Relaxed structures: B2NP

One point defect at a time was put into B2NP: P vacancy (site 2 of 3); N interstitial. The perfect cell has 36 atoms. Its lattice was held, and the atoms relaxed.

B2NP (Cm), relaxed in PBEsol (VASP):
{"group": "Cm", "cell": {"a": 10.726, "b": 2.874, "c": 6.958, "beta": 106.05}, "sites": [["B", "2a", 0.0344, 0, 0.63], ["B", "2a", 0.1111, 0, 0.1886], ["B", "2a", 0.2286, 0.5, 0.9637], ["B", "2a", 0.2951, 0.5, 0.5841], ["B", "2a", 0.3814, 0, 0.2356], ["B", "2a", 0.4443, 0, 0.8949], ["N", "2a", 0.1001, 0.5, 0.0586], ["N", "2a", 0.3202, 0, 0.0074], ["N", "2a", 0.4297, 0.5, 0.759], ["P", "2a", 0.1487, 0.5, 0.6893], ["P", "2a", 0.2707, 0, 0.4034], ["P", "2a", 0.4858, 0.5, 0.3356]]}

A neutral P vacancy (site 2 of 3) in B2NP (Cm), 36-atom cell, spin-polarized, relaxed in PBEsol (VASP):
35
Lattice="-5.3628 -4.3107 0.0078 5.3628 -4.3107 -0.0078 -1.9143 0 6.6894" pbc="T T T"
N 3.46 -5.679 0.07
N -1.969 -4.311 0.064
N 3.46 -2.942 0.07
N 0.917 -7.192 0.386
N 0.944 -4.311 0.374
N 0.917 -1.43 0.386
B -4.711 -4.311 1.225
B 0.858 -5.725 1.255
B 0.858 -2.897 1.255
B -1.526 -7.557 1.58
B -1.775 -4.311 1.594
B -1.526 -1.064 1.58
P -0.798 -5.867 2.245
P -0.798 -2.754 2.245
P 2.237 -5.678 2.655
P -3.38 -4.311 2.67
P 2.237 -2.943 2.655
B -3.318 -5.769 3.875
B 2.06 -4.311 3.931
B -3.318 -2.852 3.875
B -0.858 -5.748 4.206
B -0.858 -2.873 4.206
B -6.213 -4.311 4.401
P 0.261 -7.169 4.607
P 0.265 -4.311 4.576
P 0.261 -1.452 4.607
N -2.231 -5.74 5.059
N 3.143 -4.311 5.117
N -2.231 -2.882 5.059
B -2.34 -7.193 5.993
B -2.321 -4.311 5.969
B -2.34 -1.428 5.993
B 0.63 -4.311 6.414
B -4.77 -5.728 6.472
B -4.77 -2.893 6.472

A neutral N interstitial in B2NP (Cm), 36-atom cell, relaxed in PBEsol (VASP):
37
Lattice="-5.3628 -4.3107 0.0078 5.3628 -4.3107 -0.0078 -1.9143 0 6.6894" pbc="T T T"
N 3.431 -5.776 0.054
N -1.932 -4.34 0.062
N 3.406 -2.903 0.067
N 0.944 -4.375 0.264
N 0.944 -1.431 0.264
N 0.972 -7.214 0.401
B 0.687 -2.903 0.813
B 0.832 -5.77 1.247
B -4.531 -4.346 1.255
B -1.78 -7.214 1.603
B -1.692 -4.336 1.583
B -1.692 -1.469 1.583
N 0.774 -2.903 2.223
P -0.791 -5.785 2.259
P 4.572 -4.332 2.252
P -0.861 -2.903 2.367
P 2.142 -5.754 2.685
P -3.22 -4.362 2.693
P 2.232 -2.903 2.926
B -3.312 -2.903 3.899
B -3.246 -5.739 4.004
B 2.117 -4.377 3.996
B -0.817 -5.772 4.235
B -6.18 -4.344 4.243
B -0.878 -2.903 4.292
P 0.287 -7.214 4.617
P 0.304 -4.334 4.602
P 0.304 -1.472 4.602
N -2.174 -5.75 5.125
N 3.189 -4.366 5.117
N -2.226 -2.903 5.091
B -2.282 -7.214 6.026
B -2.297 -4.344 5.987
B -2.297 -1.461 5.987
B -4.737 -5.746 6.434
B 0.626 -4.37 6.426
B -4.727 -2.903 6.46
